Computed properties of In7Sb (P-6m2)

This crystal was built from In7Bi (P-6m2; itself made from Mg7Bi by substitution) by replacing Bi by Sb.

GPAW relaxed the cell in PBEsol, with GPAW's PBE PAW data sets, plane waves to 550 eV, Gaussian smearing of 0.1 eV. A copy was also relaxed with the machine-learned potential PET-MAD-S 1.6 and TPSS (VASP).

Computing times, on virtual CPUs of a shared server
Method | k-points | One run
PBEsol (GPAW) | 7×7×7 | 2.9 min on 2 CPUs
TPSS (VASP) | 7×7×7 | not given
PET-MAD-S 1.6 | n/a | under 1 s on 1 CPU
One run is the wall time to compute the 8-atom cell from scratch, at fixed geometry with those k-points, plus any analysis of its bands, orbitals and charges, which differs between methods.

The density of states is a broadened average over interpolated bands, and can be 20% or more from the value at the Fermi level itself.

The crystal is hexagonal (P-6m2). Its primitive cell in JSON:
{"lattice_angstrom": [[6.5612, 0.0, 0.0], [-3.2806, 5.6822, 0.0], [0.0, 0.0, 5.4991]], "species": ["In", "In", "In", "In", "In", "In", "In", "Sb"], "fractional": [[0.5004, 0.0007, 0.5], [0.9993, 0.4996, 0.5], [0.5004, 0.4996, 0.5], [0.1661, 0.8339, 0.0], [0.6678, 0.8339, 0.0], [0.1661, 0.3322, 0.0], [0.6667, 0.3333, 0.0], [0.0, 0.0, 0.5]]}

Method | Formation energy (eV/atom) | Volume per atom (Å³) | Density of states at E_F (states/eV per atom)
PBEsol | 0.024 | 25.63 | 0.51
PET-MAD-S 1.6 | 0.039 | 26.56 | n/a
TPSS | n/a | 26.63 | 0.52

It has no band gap in PBEsol, and the states at the Fermi level are mainly In p and In s. With 9×9×9 k-points in place of 7×7×7, PBEsol gives a density of states at E_F of 0.56 states/eV per atom.

At 0 K, PET-MAD-S 1.6 finds it unstable, with imaginary vibration at the zone centre (down to 36i cm⁻¹). In PBEsol it is unstable against its elements.